Relaxed structures: MgGa2Ge

In MgGa2Ge, every Mg atom was replaced by Li, Al or Ag. Each began in the structure of MgGa2Ge, and the atoms and the lattice relaxed within its symmetry.

MgGa2Ge (P4/mmm), relaxed in MS-B86bl (VASP):
{"group": "P4/mmm", "cell": {"a": 4.169, "c": 4.253}, "sites": [["Ga", "2e", 0, 0.5, 0.5], ["Ge", "1c", 0.5, 0.5, 0], ["Mg", "1a", 0, 0, 0]]}

LiGa2Ge (P4/mmm), unstable to distortion according to a learned potential, relaxed in r2SCAN (our DFT code):
{"group": "P4/mmm", "cell": {"a": 4.017, "c": 4.104}, "sites": [["Ga", "2e", 0, 0.5, 0.5], ["Ge", "1c", 0.5, 0.5, 0], ["Li", "1a", 0, 0, 0]]}

LiGa2Ge (P4/mmm), unstable to distortion according to a learned potential, relaxed in MS-B86bl (VASP):
{"group": "P4/mmm", "cell": {"a": 4.021, "c": 4.108}, "sites": [["Ga", "2e", 0, 0.5, 0.5], ["Ge", "1c", 0.5, 0.5, 0], ["Li", "1a", 0, 0, 0]]}

AlGa2Ge (P4/mmm), relaxed in MS-B86bl (VASP):
{"group": "P4/mmm", "cell": {"a": 3.929, "c": 4.586}, "sites": [["Al", "1a", 0, 0, 0], ["Ga", "2e", 0, 0.5, 0.5], ["Ge", "1c", 0.5, 0.5, 0]]}

AgGa2Ge (P4/mmm), unstable to distortion according to a learned potential, relaxed in MS-B86bl (VASP):
{"group": "P4/mmm", "cell": {"a": 4.294, "c": 3.914}, "sites": [["Ag", "1a", 0, 0, 0], ["Ga", "2e", 0, 0.5, 0.5], ["Ge", "1c", 0.5, 0.5, 0]]}

AgGa2Ge (P4/mmm), held on the lattice of MgGa2Ge, relaxed in MS-B86bl (VASP):
{"group": "P4/mmm", "cell": {"a": 4.168, "c": 4.254}, "sites": [["Ag", "1a", 0, 0, 0], ["Ga", "2e", 0, 0.5, 0.5], ["Ge", "1c", 0.5, 0.5, 0]]}
